Relaxed structures: GaAs

One point defect at a time was put into GaAs: As vacancy; Li interstitial. The perfect cell has 32 atoms. Its lattice was held, and the atoms relaxed.

GaAs (Pa-3), relaxed in PBEsol (GPAW):
{"group": "Pa-3", "cell": {"a": 6.959}, "sites": [["As", "8c", 0.1395, 0.1395, 0.1395], ["Ga", "8c", 0.1583, 0.6583, 0.8417]]}

A neutral As vacancy in GaAs (Pa-3), 32-atom cell, relaxed in PBEsol (GPAW):
{"group": "R3", "cell": {"a": 9.841, "c": 24.106}, "sites": [["As", "3a", 0, 0, 0.4311], ["As", "3a", 0, 0, 0.5715], ["As", "3a", 0, 0, 0.9371], ["As", "9b", 0.0179, 0.7724, 0.1857], ["As", "9b", 0.0251, 0.7561, 0.6907], ["As", "9b", 0.0863, 0.4076, 0.9806], ["As", "9b", 0.0966, 0.4098, 0.479], ["Ga", "3a", 0, 0, 0.1315], ["Ga", "3a", 0, 0, 0.3294], ["Ga", "3a", 0, 0, 0.6734], ["Ga", "3a", 0, 0, 0.8353], ["Ga", "9b", 0.0427, 0.7721, 0.444], ["Ga", "9b", 0.0528, 0.6123, 0.6073], ["Ga", "9b", 0.1055, 0.3913, 0.2238], ["Ga", "9b", 0.1157, 0.411, 0.7292]]}

A neutral Li interstitial in GaAs (Pa-3), 32-atom cell, relaxed in PBEsol (GPAW):
33
Lattice="6.9589 0 6.9589 0 6.9589 6.9589 0 -6.9589 6.9589" pbc="T T T"
Ga 1.117 -1.174 2.437
As 2.447 -1.083 4.541
As 1.059 2.532 4.472
Ga 2.313 0.996 5.886
Ga 1.153 4.543 5.918
Ga 1.015 -2.481 5.983
As 1.026 -6.056 7.972
As 2.531 -2.476 7.978
As 0.955 0.946 7.966
As 2.542 4.419 7.962
Ga 4.641 -1.088 8.054
Ga 2.422 -4.58 9.336
As 4.571 1.195 9.32
Ga 2.383 2.362 9.343
Ga 1.109 -1.087 9.406
As 5.992 -2.6 9.537
Li 4.868 -0.704 10.625
As 0.999 2.46 11.435
As 2.552 -1.011 11.45
Ga 5.887 1.322 11.581
Ga 4.572 4.585 11.588
Ga 4.561 -2.693 11.761
As 5.969 -0.96 12.942
Ga 2.409 1.052 12.856
As 4.4 2.556 13.039
As 6.056 5.94 12.974
As 4.479 -4.708 13.057
Ga 6.116 -4.422 14.917
Ga 4.59 -1.112 15.026
Ga 5.827 2.308 15.064
As 6.007 -2.479 16.476
As 4.427 0.905 16.491
Ga 5.934 1.009 18.485
